Relaxed structures: WS2

In WS2, one S atom in 16 was replaced by P, I or Bi. All runs used one cell of 24 atoms, in which the atoms and the lattice relaxed.

I substituting for S in WS2 (P63/mmc), 1 in 16, relaxed in PBE+D3(BJ):
{"group": "P3m1", "cell": {"a": 6.329, "c": 12.444}, "sites": [["I", "1a", 0, 0, 0.5914], ["S", "1a", 0, 0, 0.8813], ["S", "1c", "2/3", "1/3", 0.1185], ["S", "1c", "2/3", "1/3", 0.3725], ["S", "3d", 0.0011, 0.5005, 0.8855], ["S", "3d", 0.1664, 0.3328, 0.1189], ["S", "3d", 0.1677, 0.3354, 0.3713], ["S", "3d", 0.5, 0, 0.6314], ["W", "1a", 0, 0, 0.2457], ["W", "1c", "2/3", "1/3", 0.7578], ["W", "3d", 0.1693, 0.3386, 0.7589], ["W", "3d", 0.5005, 0.0009, 0.245]]}

Bi substituting for S in WS2 (P63/mmc), 1 in 16, spin-polarized, relaxed in PBE+D3(BJ):
{"group": "P3m1", "cell": {"a": 6.326, "c": 12.545}, "sites": [["Bi", "1a", 0, 0, 0.5851], ["S", "1a", 0, 0, 0.8853], ["S", "1c", "2/3", "1/3", 0.1171], ["S", "1c", "2/3", "1/3", 0.3688], ["S", "3d", 0.1664, 0.3328, 0.1174], ["S", "3d", 0.1678, 0.3357, 0.3677], ["S", "3d", 0.5002, 0.0004, 0.8868], ["S", "3d", 0.5006, 0.0012, 0.6364], ["W", "1a", 0, 0, 0.2432], ["W", "1c", "2/3", "1/3", 0.7612], ["W", "3d", 0.1662, 0.3325, 0.7623], ["W", "3d", 0.5003, 0.0007, 0.2424]]}
